Relaxed structures: TaPd2

In TaPd2, every Ta atom was replaced by V, Hf or W. Each began in the structure of TaPd2, and the atoms and the lattice relaxed within its symmetry.

TaPd2 (Immm), relaxed in optPBE-vdW (VASP):
{"group": "Immm", "cell": {"a": 2.911, "b": 3.878, "c": 8.514}, "sites": [["Pd", "4i", 0, 0, 0.3351], ["Ta", "2a", 0, 0, 0]]}

TaPd2 (Immm), relaxed in optB88-vdW (VASP):
{"group": "Immm", "cell": {"a": 2.897, "b": 3.871, "c": 8.478}, "sites": [["Pd", "4i", 0, 0, 0.335], ["Ta", "2a", 0, 0, 0]]}

TaPd2 (Immm), relaxed in r2SCAN+rVV10+SOC (our DFT code):
{"group": "Immm", "cell": {"a": 2.887, "b": 3.799, "c": 8.413}, "sites": [["Pd", "4i", 0, 0, 0.3349], ["Ta", "2a", 0, 0, 0]]}

VPd2 (Immm), relaxed in r2SCAN+rVV10+SOC (our DFT code):
{"group": "Immm", "cell": {"a": 2.707, "b": 3.763, "c": 8.223}, "sites": [["Pd", "4i", 0, 0, 0.3376], ["V", "2a", 0, 0, 0]]}

HfPd2 (started in I4/mmm), relaxed in r2SCAN+rVV10+SOC (our DFT code):
{"group": "Immm", "cell": {"a": 3.387, "b": 3.39, "c": 8.675}, "sites": [["Hf", "2a", 0, 0, 0], ["Pd", "4i", 0, 0, 0.3384]]}

HfPd2 (I4/mmm), relaxed in HSE06 (our DFT code):
{"group": "I4/mmm", "cell": {"a": 3.41, "c": 8.725}, "sites": [["Hf", "2a", 0, 0, 0], ["Pd", "4e", 0, 0, 0.3392]]}

WPd2 (Immm), relaxed in optPBE-vdW (VASP):
{"group": "Immm", "cell": {"a": 2.784, "b": 3.976, "c": 8.293}, "sites": [["Pd", "4i", 0, 0, 0.335], ["W", "2a", 0, 0, 0]]}

WPd2 (Immm), relaxed in optB88-vdW (VASP):
{"group": "Immm", "cell": {"a": 2.771, "b": 3.96, "c": 8.257}, "sites": [["Pd", "4i", 0, 0, 0.335], ["W", "2a", 0, 0, 0]]}

WPd2 (Immm), relaxed in r2SCAN+rVV10+SOC (our DFT code):
{"group": "Immm", "cell": {"a": 2.748, "b": 3.922, "c": 8.176}, "sites": [["Pd", "4i", 0, 0, 0.3347], ["W", "2a", 0, 0, 0]]}

WPd2 (Immm), relaxed in HSE06 (our DFT code):
{"group": "Immm", "cell": {"a": 2.752, "b": 3.917, "c": 8.177}, "sites": [["Pd", "4i", 0, 0, 0.3348], ["W", "2a", 0, 0, 0]]}

HfPd2 (Immm), held on the lattice of TaPd2, relaxed in r2SCAN (our DFT code):
{"group": "Immm", "cell": {"a": 2.891, "b": 3.822, "c": 8.444}, "sites": [["Hf", "2a", 0, 0, 0], ["Pd", "4i", 0, 0, 0.3341]]}

HfPd2 (Immm), held on the lattice of TaPd2, relaxed in PBEsol (our DFT code):
{"group": "Immm", "cell": {"a": 2.853, "b": 3.834, "c": 8.377}, "sites": [["Hf", "2a", 0, 0, 0], ["Pd", "4i", 0, 0, 0.3334]]}

HfPd2 (Immm), held on the lattice of TaPd2, relaxed in r2SCAN+rVV10+SOC (our DFT code):
{"group": "Immm", "cell": {"a": 2.887, "b": 3.799, "c": 8.413}, "sites": [["Hf", "2a", 0, 0, 0], ["Pd", "4i", 0, 0, 0.3341]]}

HfPd2 (Immm), held on the lattice of TaPd2, relaxed in HSE06 (our DFT code):
{"group": "Immm", "cell": {"a": 2.93, "b": 3.76, "c": 8.449}, "sites": [["Hf", "2a", 0, 0, 0], ["Pd", "4i", 0, 0, 0.3352]]}
